Relaxed structures: CaZnSi

In CaZnSi, a fraction x of the Si atoms was replaced by Ge. Every composition used one cell of 12 atoms with 4 of these sites, and the atoms and the lattice relaxed.

CaZnSi (Cmcm), relaxed in HSEsol:
{"group": "Cmcm", "cell": {"a": 4.201, "b": 7.274, "c": 8.133}, "sites": [["Ca", "4a", 0, 0, 0], ["Si", "4c", 0, 0.3333, 0.25], ["Zn", "4c", 0, 0.3334, 0.75]]}

Ca4Zn4Si3Ge (Imm2), relaxed in PBEsol:
{"group": "Imm2", "cell": {"a": 4.195, "b": 16.142, "c": 7.271}, "sites": [["Ca", "4d", 0, 0.1251, 0.0002], ["Ca", "4d", 0, 0.3743, 0.9998], ["Ge", "2b", 0, 0.5, 0.334], ["Si", "2a", 0, 0, 0.3329], ["Si", "4d", 0, 0.2502, 0.6665], ["Zn", "2a", 0, 0, 0.6621], ["Zn", "2b", 0, 0.5, 0.6707], ["Zn", "4d", 0, 0.2502, 0.3335]]}

Ca4Zn4Si3Ge (Imm2), relaxed in HSEsol:
{"group": "Imm2", "cell": {"a": 4.215, "b": 16.264, "c": 7.298}, "sites": [["Ca", "4d", 0, 0.125, 0.9998], ["Ca", "4d", 0, 0.3744, 0.0002], ["Ge", "2b", 0, 0.5, 0.6663], ["Si", "2a", 0, 0, 0.667], ["Si", "4d", 0, 0.2501, 0.3333], ["Zn", "2a", 0, 0, 0.337], ["Zn", "2b", 0, 0.5, 0.3297], ["Zn", "4d", 0, 0.2503, 0.6666]]}

Ca2Zn2SiGe (C2/m), relaxed in PBEsol:
{"group": "C2/m", "cell": {"a": 17.701, "b": 4.211, "c": 7.3, "beta": 114.35}, "sites": [["Ca", "2a", 0, 0, 0], ["Ca", "2d", 0, 0.5, 0.5], ["Ca", "4i", 0.2493, 0.5, 0.749], ["Ge", "4i", 0.1247, 0, 0.7908], ["Si", "4i", 0.1252, 0.5, 0.2923], ["Zn", "4i", 0.1248, 0, 0.454], ["Zn", "4i", 0.1253, 0.5, 0.9632]]}

Ca2Zn2SiGe (C2/m), relaxed in HSE06:
{"group": "C2/m", "cell": {"a": 18.085, "b": 4.268, "c": 7.391, "beta": 114.12}, "sites": [["Ca", "2a", 0, 0, 0], ["Ca", "2d", 0, 0.5, 0.5], ["Ca", "4i", 0.2493, 0.5, 0.7489], ["Ge", "4i", 0.1247, 0, 0.7911], ["Si", "4i", 0.1252, 0.5, 0.2923], ["Zn", "4i", 0.1248, 0, 0.4543], ["Zn", "4i", 0.1252, 0.5, 0.9625]]}

Ca2Zn2SiGe (C2/m), relaxed in HSEsol:
{"group": "C2/m", "cell": {"a": 17.836, "b": 4.228, "c": 7.321, "beta": 114.23}, "sites": [["Ca", "2a", 0, 0, 0], ["Ca", "2d", 0, 0.5, 0.5], ["Ca", "4i", 0.2494, 0, 0.2493], ["Ge", "4i", 0.1248, 0.5, 0.2911], ["Si", "4i", 0.1252, 0, 0.7923], ["Zn", "4i", 0.1249, 0.5, 0.9546], ["Zn", "4i", 0.1252, 0, 0.4622]]}

Ca4Zn4SiGe3 (Imm2), relaxed in PBEsol:
{"group": "Imm2", "cell": {"a": 4.229, "b": 16.112, "c": 7.328}, "sites": [["Ca", "4d", 0, 0.125, 0.9998], ["Ca", "4d", 0, 0.3757, 0.0002], ["Ge", "2a", 0, 0, 0.3338], ["Ge", "4d", 0, 0.2497, 0.6666], ["Si", "2b", 0, 0.5, 0.333], ["Zn", "2a", 0, 0, 0.6708], ["Zn", "2b", 0, 0.5, 0.6621], ["Zn", "4d", 0, 0.2497, 0.3336]]}

Ca4Zn4SiGe3 (Imm2), relaxed in HSEsol:
{"group": "Imm2", "cell": {"a": 4.243, "b": 16.264, "c": 7.344}, "sites": [["Ca", "4d", 0, 0.125, 0], ["Ca", "4d", 0, 0.3756, 0], ["Ge", "2a", 0, 0, 0.6664], ["Ge", "4d", 0, 0.2496, 0.3333], ["Si", "2b", 0, 0.5, 0.667], ["Zn", "2a", 0, 0, 0.3297], ["Zn", "2b", 0, 0.5, 0.337], ["Zn", "4d", 0, 0.2499, 0.6666]]}

CaZnGe (Cmcm), relaxed in HSEsol:
{"group": "Cmcm", "cell": {"a": 4.257, "b": 7.368, "c": 8.133}, "sites": [["Ca", "4a", 0, 0, 0], ["Ge", "4c", 0, 0.3333, 0.25], ["Zn", "4c", 0, 0.3334, 0.75]]}
